Crystal record: Fe3Co3PdPt2Ni3 (Pm)

Fe3Co3PdPt2Ni3 was built from FeCoPtNi (Pm; itself made from NiFe by substitution) by replacing 33.3% of the Pt by Pd in an ordered pattern.

Method
The geometry is from PBEsol (VASP, 450 eV cutoff) under symmetry constraints. Single-point runs followed with r2SCAN (VASP).

Computing times, on virtual CPUs of a shared server
Method | k-points | One run
PBEsol (VASP) | 5×11×4 | 2.8 min on 12 CPUs
r2SCAN (VASP) | 5×11×4 | 8.4 min on 12 CPUs
One run is the wall time to compute the 12-atom cell from scratch, at fixed geometry with those k-points, plus any analysis of its bands, orbitals and charges, which differs between methods.

The density of states is a broadened average over interpolated bands, and can be 20% or more from the value at the Fermi level itself. The spins were started parallel, and another order may lie lower.

Properties
Property | Method and value
Formation energy (eV/atom) | PBEsol gives −0.033
Spin moment per atom (μB) | PBEsol gives 1.32, r2SCAN gives 1.44
Volume per atom (Å³) | PBEsol gives 11.88
Density of states within 0.4 eV of E_F (states/eV per atom) | PBEsol gives 1.06, r2SCAN gives 0.78

It has no band gap in PBEsol, and the states at the Fermi level are mainly Co d, Ni d and Fe d. Local-orbital PBE in the program CP2K has no result, as it didn't converge within the allowed steps. The machine-learned potential SevenNet-l3i5 has no result, as it relaxes the crystal to another structure.

Structure
data_Fe3Co3PdPt2Ni3
_symmetry_space_group_name_H-M 'Pm'
_symmetry_Int_Tables_number 6
_cell_length_a 6.938
_cell_length_b 2.616
_cell_length_c 8.586
_cell_angle_alpha 90
_cell_angle_beta 113.82
_cell_angle_gamma 90
loop_
_atom_site_label
_atom_site_fract_x
_atom_site_fract_y
_atom_site_fract_z
Fe1 0.8394 0 0.6692
Fe2 0.6678 0 0.3341
Fe3 0.3257 0 0.6643
Co1 0.1599 0.5 0.8203
Co2 0.9886 0.5 0.5009
Co3 0.8343 0.5 0.1819
Ni1 0.654 0.5 0.8141
Ni2 0.519 0.5 0.5046
Ni3 0.3436 0.5 0.1748
Pd1 0.9934 0 0.9945
Pt1 0.5013 0 0.9983
Pt2 0.173 0 0.3431